Relaxed structures: Hf2Sn3S7Se3

The amount of P in Hf2Sn3S7Se3 was varied, by putting it in place of one S atom (site 3 of 7) in cells of 45 and 15 atoms. In each cell the atoms and the lattice relaxed.

P substituting for S (site 3 of 7) in Hf2Sn3S7Se3 (P3m1), 4.76% P, relaxed in PBE+D3(BJ) (VASP):
{"group": "P31m", "cell": {"a": 6.383, "c": 29.006}, "sites": [["Hf", "3c", 0, 0.6668, 0.5995], ["Hf", "3c", 0, 0.6695, 0.7974], ["P", "1a", 0, 0, 0.7469], ["S", "1a", 0, 0, 0.3528], ["S", "1a", 0, 0, 0.5516], ["S", "1a", 0, 0, 0.9402], ["S", "2b", "1/3", "2/3", 0.3528], ["S", "2b", "1/3", "2/3", 0.5519], ["S", "2b", "1/3", "2/3", 0.7491], ["S", "2b", "1/3", "2/3", 0.9402], ["S", "3c", 0, 0.3333, 0.8466], ["S", "3c", 0, 0.3333, 0.2567], ["S", "3c", 0, 0.3334, 0.4542], ["Se", "1a", 0, 0, 0.1491], ["Se", "2b", "1/3", "2/3", 0.1491], ["Se", "3c", 0, 0.3309, 0.6555], ["Se", "3c", 0, 0.3334, 0.0477], ["Sn", "3c", 0, 0.6666, 0.4035], ["Sn", "3c", 0, 0.6667, 0.2057], ["Sn", "3c", 0, 0.6668, 0.991]]}

P substituting for S (site 3 of 7) in Hf2Sn3S7Se3 (P3m1), 14.3% P, relaxed in PBE+D3(BJ) (VASP):
15
Lattice="3.6764 0 0 -1.8382 3.1838 0 0 0 29.0752" pbc="T T T"
Sn 0 0 0.269
S 0 2.123 1.748
S 1.838 1.061 4.484
Hf 0 0 5.889
P 0 2.123 7.411
Se 1.838 1.061 9.984
Hf 0 0 11.623
S 0 2.123 13.009
S 1.838 1.061 15.852
Sn 0 0 17.326
S 0 2.123 18.8
S 1.838 1.061 21.608
Sn 0 0 23.091
Se 0 2.123 24.733
Se 1.838 1.061 27.699
